Crystal record: Y2OS2 (Cmc21)

This crystal was derived from Bi2OS2 (Cmc21) by replacing Bi by As, then replacing As by Y.

The geometry is from r2SCAN+D3(BJ) (our DFT code, 500 eV cutoff) under symmetry constraints. Values from the hybrid HSE06+D3(BJ) (our DFT code) and rVV10 (our DFT code) follow a separate relaxation.

Computing times, on virtual CPUs of a shared Intel Xeon server
Method | k-points | One run
r2SCAN+D3(BJ) (our DFT code) | 7×3×7 | 2.5 min on 1 CPU
r2SCAN+D3(BJ) (VASP) | 7×3×7 | not given
rVV10 (our DFT code) | 7×3×7 | 2 min on 1 CPU
r2SCAN (VASP) | 7×3×7 | not given
HISS (our DFT code) | 4×2×4 | 2.3 min on 1 CPU
HSE06+D3(BJ) (our DFT code) | 6×3×6 | 3.2 min on 2 CPUs
One run is the wall time to compute the 10-atom cell from scratch, at fixed geometry with those k-points, plus any analysis of its bands, orbitals and charges, which differs between methods. Semilocal runs correct the energies, forces and stresses of HSE06+D3(BJ) (our DFT code) for a coarse k-mesh, and a single run's time leaves them out.

The formation energy's elemental references include the S8 molecule. HSE06+D3(BJ) (our DFT code): In tests on layered crystals, this functional made a layer's own lattice about 1% too small, and put the layers about 3% too close. The HSE06+D3(BJ) k-mesh is coarse, which can put its gap about 0.05 eV off.

Property | Method and value
Band gap (eV) | r2SCAN+D3(BJ) gives 2.63, HSE06+D3(BJ) gives 3.16, rVV10 gives 2.25
Formation energy (eV/atom) | r2SCAN+D3(BJ) gives −3.018, HSE06+D3(BJ) gives −3.012, rVV10 gives −2.806
Volume per atom (Å³) | r2SCAN+D3(BJ) gives 19.32, HSE06+D3(BJ) gives 18.73, rVV10 gives 19.89
Bulk modulus (GPa) | HSE06+D3(BJ) gives 104, rVV10 gives 92
Harmonic-mean electron mass (m_e) | r2SCAN+D3(BJ) gives 0.609, rVV10 gives 0.620
Shear modulus (GPa) | HSE06+D3(BJ) gives 51, rVV10 gives 43

In r2SCAN+D3(BJ) the gap is indirect; the valence edge is mainly S p; the conduction edge is mainly Y d.

At 0 K, r2SCAN+D3(BJ) finds no imaginary vibration at the zone centre.

The crystal is orthorhombic (Cmc21). Its primitive cell in fractional coordinates:
a, b, c = 3.788, 6.993, 7.534 Å; α, β, γ = 90°, 75.44°, 90°
O 0.0934 0.2011 0.8133
O 0.9066 0.7011 0.1867
S 0.2965 0.0113 0.407
S 0.7035 0.5113 0.593
S 0.45 0.3373 0.1
S 0.55 0.8373 0.9
Y 0.051 0.5294 0.898
Y 0.949 0.0294 0.102
Y 0.3346 0.6355 0.3308
Y 0.6654 0.1355 0.6692